Computed properties of EuYbMg4Bi4 (C2/m)

This crystal was derived from SrYbMg4Bi4 (C2/m; itself made from YbMg2Bi2 by substitution) by replacing Sr by Eu.

VASP relaxed the cell in PBEsol, with PBE PAW potentials (Mg, Eu, Yb_2, Bi_d), a 500 eV cutoff, Gaussian smearing of 0.1 eV. A copy was also relaxed with the machine-learned potential SevenNet-0.

Computing times, on virtual CPUs of a shared server
Method | k-points | One run
PBEsol (VASP) | 7×7×4 | 14 min on 16 CPUs
SevenNet-0 | n/a | under 1 s on 1 CPU
One run is the wall time to compute the 10-atom cell from scratch, at fixed geometry with those k-points, plus any analysis of its bands, orbitals and charges, which differs between methods.

The density of states is a broadened average over interpolated bands, and can be 20% or more from the value at the Fermi level itself. PBEsol: The 4f electrons are frozen in the core as in Yb2+, so there are no 4f levels or moments; without U the 4f levels lie too near the Fermi level. PBEsol (VASP): With the Yb_2 pseudopotential, volumes can be far from those in all-electron runs with the same functional: YbO's is 5% smaller and YbF2's over 10% smaller, while YbS's is 4% larger. The spins were started parallel, and another order may lie lower.

Property | PBEsol | SevenNet-0
Formation energy (eV/atom) | −0.589 | −0.546
Spin moment per atom (μB) | 0.70 | n/a
Volume per atom (Å³) | 29.45 | 31.47
Bulk modulus (GPa) | n/a | 30
Density of states at E_F (states/eV per atom) | 0.08 | n/a

It has no band gap in PBEsol, and the states at the Fermi level are mainly Eu f.

At 0 K, SevenNet-0 finds no imaginary vibration in a supercell of 20 atoms.

The crystal is monoclinic (C2/m). Its primitive cell in extended XYZ format, in Å:
10
Lattice="8.6148 -2.371 -0.0167 8.6148 2.371 -0.0167 -3.889 0 7.2163" pbc="T T T"
Mg 11.722 0 0.105
Mg 1.618 0 7.078
Mg 1.184 0 3.736
Mg 12.157 0 3.447
Eu 0 0 0
Yb 6.67 0 3.591
Bi 14.338 0 1.551
Bi -0.998 0 5.632
Bi 3.806 0 5.114
Bi 9.535 0 2.069